Co3Au3Sn2 (Amm2)

The starting structure is that of Ni3Sn (P6_3/mmc), with Ni replaced by equal parts of Co and Au in one ordered arrangement.

Structure relaxed by PBEsol in the program VASP. Relaxed separately: the machine-learned potential MACE-MPA-0.

Computing times, on virtual CPUs of a shared server
Method | k-points | One run
PBEsol (VASP) | 10×8×8 | 2.3 min on 12 CPUs
MACE-MPA-0 | n/a | under 1 s on 1 CPU
One run is the wall time to compute the 8-atom cell from scratch, at fixed geometry with those k-points, plus any analysis of its bands, orbitals and charges, which differs between methods.

A machine-learned potential finds that this structure, once disturbed, distorts and gains at least 11 meV per atom. Relaxed with PBEsol (GPAW) in place of PBEsol (VASP), this cell has proportions that differ by 2%, so its geometry is uncertain. The density of states is a broadened average over interpolated bands, and can be 20% or more from the value at the Fermi level itself. The spins were started parallel, and another order may lie lower. The k-mesh alone can make changes of about 3% in the density of states, so its trend here is hardly resolved.

Method | Formation energy (eV/atom) | Spin moment per atom (μB) | Volume per atom (Å³) | Density of states at E_F (states/eV per atom)
PBEsol | 0.162 | 0.51 | 16.15 | 1.17
MACE-MPA-0 | 0.153 | n/a | 17.15 | n/a

It has no band gap in PBEsol, and the states at the Fermi level are mainly Co d.

At 0 K, MACE-MPA-0 finds almost no stiffness against one strain. In PBEsol it is unstable against its elements.

data_Co3Au3Sn2
_symmetry_space_group_name_H-M 'Amm2'
_symmetry_Int_Tables_number 38
_cell_length_a 4.072
_cell_length_b 5.652
_cell_length_c 11.227
_cell_angle_alpha 90
_cell_angle_beta 90
_cell_angle_gamma 90
loop_
_atom_site_label
_atom_site_fract_x
_atom_site_fract_y
_atom_site_fract_z
Co1 0 0.2228 0.0983
Co2 0.5 0 0.142
Sn1 0.5 0 0.6552
Sn2 0 0 0.3056
Au1 0.5 0.2494 0.4392
Au2 0 0 0.8222